Relaxed structures: Mg2Pd3As2

One point defect at a time was put into Mg2Pd3As2: As-on-Mg antisite; Pd-on-Mg antisite; As vacancy. The perfect cell has 28 atoms. Its lattice was held, and the atoms relaxed.

Mg2Pd3As2 (C2/m), relaxed in PBEsol:
{"group": "C2/m", "cell": {"a": 10.253, "b": 3.695, "c": 6.624, "beta": 111.97}, "sites": [["As", "4i", 0.1707, 0.5, 0.1972], ["Mg", "4i", 0.0963, 0.5, 0.743], ["Pd", "2a", 0, 0, 0], ["Pd", "4i", 0.1276, 0, 0.4494]]}

A neutral As-on-Mg antisite in Mg2Pd3As2 (C2/m), 28-atom cell, relaxed in r2SCAN:
28
Lattice="0 7.4678 0 2.5016 3.7339 -6.1724 -10.3205 0 0.0739" pbc="T T T"
Pd 2.344 7.468 -6.169
Pd 2.446 3.734 -6.148
As -1.258 3.734 -5.032
As -6.624 5.635 -4.935
As -1.479 7.468 -4.871
As -6.624 9.301 -4.935
Mg 0.845 5.623 -4.573
Mg -4.358 7.468 -4.598
Mg 0.845 9.312 -4.573
As -4.199 3.734 -4.136
Pd -2.509 5.495 -3.411
Pd -7.656 7.468 -3.355
Pd -2.509 9.44 -3.411
Pd -7.619 3.734 -3.302
Pd -5.316 1.855 -2.78
Pd -0.163 3.734 -2.79
Pd -5.316 5.613 -2.78
Pd -0.214 7.468 -2.747
Mg -3.473 7.468 -1.635
Mg -8.665 1.862 -1.486
Mg -8.665 5.606 -1.486
Mg -3.479 3.734 -1.413
As -6.341 7.468 -1.263
As -1.257 1.85 -1.23
As -1.257 5.617 -1.23
As -6.447 3.734 -1.12
Pd -5.098 1.858 -0.02
Pd -5.098 5.61 -0.02

A neutral As-on-Mg antisite in Mg2Pd3As2 (C2/m), 28-atom cell, relaxed in PBEsol:
28
Lattice="0 7.3903 0 2.4599 3.6951 -6.1508 -10.2527 0 0.0313" pbc="T T T"
Pd 2.367 3.695 -6.118
As -1.285 3.695 -5.015
As -6.565 5.557 -4.949
As -1.465 7.39 -4.872
As -6.565 9.224 -4.949
Mg -4.331 7.39 -4.601
Mg 0.831 5.578 -4.549
Mg 0.831 9.202 -4.549
As -4.217 3.695 -4.214
Pd -2.496 5.432 -3.422
Pd -7.582 7.39 -3.384
Pd -2.496 9.349 -3.422
Pd -7.579 3.695 -3.344
Pd -5.311 1.836 -2.778
Pd -0.185 3.695 -2.777
Pd -5.311 5.554 -2.778
Pd -0.252 7.39 -2.727
Mg -3.469 7.39 -1.657
Mg -8.623 1.839 -1.533
Mg -3.478 3.695 -1.46
Mg -8.623 5.551 -1.533
As -1.27 1.846 -1.227
As -6.395 3.695 -1.167
As -1.27 5.545 -1.227
As -6.34 7.39 -1.235
Pd -5.061 1.843 -0.032
Pd -0.108 3.695 -0.002
Pd -5.061 5.548 -0.032

A neutral Pd-on-Mg antisite in Mg2Pd3As2 (C2/m), 28-atom cell, relaxed in r2SCAN:
28
Lattice="0 7.4678 0 2.5016 3.7339 -6.1724 -10.3205 0 0.0739" pbc="T T T"
Pd 2.485 3.734 -6.163
Pd -2.646 5.598 -6.127
Pd -2.646 9.338 -6.127
As -1.29 7.468 -5.033
As -6.471 5.546 -4.903
As -6.471 9.39 -4.903
As -1.773 3.734 -4.684
Pd -4.37 3.734 -4.619
Mg 0.895 5.58 -4.586
Mg -4.338 7.468 -4.593
Mg 0.895 9.356 -4.586
Pd -7.635 3.734 -3.317
Pd -2.476 5.826 -3.336
Pd -7.637 7.468 -3.323
Pd -2.476 9.109 -3.336
Pd -0.199 3.734 -2.781
Pd -0.125 7.468 -2.798
Pd -5.352 1.829 -2.711
Pd -5.352 5.639 -2.711
Mg -3.553 3.734 -1.78
Mg -8.686 1.876 -1.53
Mg -8.686 5.592 -1.53
Mg -3.534 7.468 -1.398
As -1.246 1.855 -1.19
As -6.382 3.734 -1.181
As -1.246 5.613 -1.19
As -6.392 7.468 -1.181
Pd -10.255 3.734 0.066

A neutral Pd-on-Mg antisite in Mg2Pd3As2 (C2/m), 28-atom cell, relaxed in PBEsol:
28
Lattice="0 7.3903 0 2.4599 3.6951 -6.1508 -10.2527 0 0.0313" pbc="T T T"
Pd 2.418 3.695 -6.145
Pd -2.679 5.548 -6.115
Pd -2.679 9.232 -6.115
As -1.286 7.39 -5.047
As -6.429 5.461 -4.917
As -6.429 9.32 -4.917
As -1.776 3.695 -4.682
Pd -4.371 3.695 -4.632
Mg 0.863 5.521 -4.576
Mg -4.332 7.39 -4.582
Mg 0.863 9.259 -4.576
Pd -7.586 3.695 -3.357
Pd -7.574 7.39 -3.364
Pd -2.463 5.778 -3.348
Pd -2.463 9.002 -3.348
Pd -0.226 3.695 -2.757
Pd -0.142 7.39 -2.787
Pd -5.338 1.817 -2.715
Pd -5.338 5.574 -2.715
Mg -3.527 3.695 -1.809
Mg -8.629 1.846 -1.575
Mg -8.629 5.544 -1.575
Mg -3.52 7.39 -1.395
As -1.246 1.849 -1.201
As -6.357 3.695 -1.209
As -1.246 5.541 -1.201
As -6.378 7.39 -1.183
Pd -10.142 3.695 0.019

A neutral As vacancy in Mg2Pd3As2 (C2/m), 28-atom cell, relaxed in r2SCAN:
27
Lattice="0 7.4678 0 2.5016 3.7339 -6.1724 -10.3205 0 0.0739" pbc="T T T"
Pd -2.742 5.654 -6.086
Pd -2.742 9.281 -6.086
As -1.425 3.734 -4.896
As -6.532 5.623 -4.89
As -1.59 7.468 -4.872
As -6.532 9.313 -4.89
Mg 0.882 5.581 -4.624
Mg 0.882 9.355 -4.624
Mg -4.389 3.734 -4.523
Mg -4.341 7.468 -4.534
Pd -7.646 3.734 -3.471
Pd -2.519 5.468 -3.288
Pd -7.682 7.468 -3.316
Pd -2.519 9.467 -3.288
Pd -0.187 7.468 -2.887
Pd -0.125 3.734 -2.777
Pd -5.378 1.772 -2.694
Pd -5.378 5.696 -2.694
Mg -8.507 2.01 -1.547
Mg -3.84 3.734 -1.525
Mg -8.507 5.458 -1.547
Mg -3.483 7.468 -1.475
As -1.174 1.833 -1.2
As -1.174 5.635 -1.2
As -6.43 7.468 -1.138
Pd -9.978 7.468 -0.137
Pd -10.3 3.734 0.073

A neutral As vacancy in Mg2Pd3As2 (C2/m), 28-atom cell, relaxed in PBEsol:
27
Lattice="0 7.3903 0 2.4599 3.6951 -6.1508 -10.2527 0 0.0313" pbc="T T T"
Pd -2.772 5.607 -6.081
Pd -2.772 9.173 -6.081
As -1.458 3.695 -4.905
As -6.521 5.576 -4.898
As -1.58 7.39 -4.857
As -6.521 9.205 -4.898
Mg 0.842 5.515 -4.619
Mg 0.842 9.266 -4.619
Mg -4.39 3.695 -4.508
Mg -4.339 7.39 -4.534
Pd -7.586 3.695 -3.528
Pd -7.639 7.39 -3.352
Pd -2.511 5.424 -3.301
Pd -2.511 9.356 -3.301
Pd -0.201 7.39 -2.862
Pd -0.158 3.695 -2.769
Pd -5.384 1.773 -2.696
Pd -5.384 5.617 -2.696
Mg -8.398 2.033 -1.569
Mg -8.398 5.357 -1.569
Mg -3.805 3.695 -1.531
Mg -3.487 7.39 -1.506
As -1.159 1.804 -1.223
As -1.159 5.586 -1.223
As -6.404 7.39 -1.15
Pd -9.862 7.39 -0.193
Pd -10.246 3.695 0.022
